HgGaBr4 (P-1)

The starting structure is that of HgGaCl4 (P-1), with Cl replaced by Br.

The geometry is from HSE06+D3 (VASP, 450 eV cutoff) under symmetry constraints. Single-point runs followed with G0W0@PBE (VASP).

Computing times, on virtual CPUs of a shared AMD EPYC server
Method | k-points | One run
HSE06+D3 (VASP) | 3×3×2 | 14 min on 16 CPUs
r2SCAN+D3(BJ) (VASP) | 5×4×3 | 4.7 min on 8 CPUs
TASK (VASP) | 5×4×3 | 6 min on 4 CPUs
PBE0 (VASP) | 3×3×2 | 8.9 min on 16 CPUs
G0W0@PBE (VASP) | 2×2×2 | 23 min on 16 CPUs
evGW0@PBEsol (VASP) | 2×2×2 | 32 min on 16 CPUs
One run is the wall time to compute the 12-atom cell from scratch, at fixed geometry with those k-points, plus any analysis of its bands, orbitals and charges, which differs between methods. Semilocal runs correct the energies, forces and stresses of HSE06+D3 (VASP) for a coarse k-mesh, and a single run's time leaves them out.

The G0W0@PBE gap is rough, as its basis and k-mesh aren't fully converged. Spin-orbit coupling is left out of the properties listed below, though the crystal holds Hg. HSE06+D3 (VASP): In tests on layered crystals, this functional mostly had a layer's own lattice within 1%, but put the layers 2 to 3% too far apart. The HSE06+D3 k-mesh is coarse, which can put its gap about 0.05 eV off.

The crystal is triclinic (P-1). Its primitive cell in POSCAR format:
HgGaBr4
1.0
3.3061 -6.0048 -0.0589
7.0212 0.0045 -0.0143
1.206 -2.2678 9.6097
Ga Br Hg
2 8 2
Direct
0.3812 0.8491 0.7663
0.6188 0.1509 0.2337
0.7528 0.5448 0.6769
0.2472 0.4552 0.3231
0.3273 0.8261 0.0053
0.6727 0.1739 0.9947
0.1252 0.8091 0.6733
0.8748 0.1909 0.3267
0.3984 0.1676 0.6872
0.6016 0.8324 0.3128
0.9512 0.5085 0.8808
0.0488 0.4915 0.1192

Property | HSE06+D3 | G0W0@PBE
Band gap (eV) | 3.44 | 4.15
Volume per atom (Å³) | 33.85 | n/a

In HSE06+D3 the gap is indirect; the conduction edge is mainly Hg s and Br p. The self-consistent evGW0@PBEsol in the program VASP gives a band gap of 4.35 eV. The machine-learned potential PET-OMAD-S+D3(BJ) disagrees on the volume per atom, giving 28.49 Å³. Rev-vdW-DF2 in the program VASP disagrees on the band gap, giving 2.13 eV.

At 0 K, the machine-learned potential PET-OMAD-S+D3(BJ) finds no imaginary vibration in a supercell of 48 atoms.